Computed properties of Sr3Zr3In2C2 (P-4m2)

This crystal was modelled from Sr3Hf3In2C2 (P-4m2; itself made from Y3InC by substitution) by replacing Hf by Zr.

How was it computed?
The geometry is from r2SCAN (VASP, 520 eV cutoff) under symmetry constraints. Values from PBEsol (GPAW) and the machine-learned potential PET-OMat-S follow a separate relaxation.

Computing times, on virtual CPUs of a shared Intel Xeon server
Method | k-points | One run
r2SCAN (VASP) | 6×6×3 | not given
r2SCAN (GPAW) | 6×6×3 | 11 min on 8 CPUs
PBEsol (GPAW) | 6×6×3 | 95 s on 4 CPUs
rSCAN (VASP) | 6×6×3 | not given
HSE06 (VASP) | 4×4×2 | not given
PET-OMat-S | n/a | under 1 s on 1 CPU
One run is the wall time to compute the 10-atom cell from scratch, at fixed geometry with those k-points, plus any analysis of its bands, orbitals and charges, which differs between methods.

A machine-learned potential finds that this structure, once disturbed, distorts and gains at least 29 meV per atom. The formation energy's elemental references include diamond-cubic C.

Where are the atoms?
Tetragonal, P-4m2 (No. 115), with a = 4.877 Å, c = 10.040 Å
C 2f (1/2, 1/2, 0.2177)
Sr 2g (0, 1/2, 0.2614), 1c (1/2, 1/2, 1/2)
In 1a (0, 0, 0), 1d (0, 0, 1/2)
Zr 2g (1/2, 0, 0.2230), 1b (1/2, 1/2, 0)

What does the calculation predict?
Method | Formation energy (eV/atom) | Volume per atom (Å³)
r2SCAN | −0.170 | 23.88
PBEsol | −0.066 | 23.02
PET-OMat-S | −0.059 | 24.12

It has no band gap in r2SCAN.

What is known of its stability?
At 0 K, PET-OMat-S finds it unstable, with imaginary vibration at the zone centre (down to 307i cm⁻¹).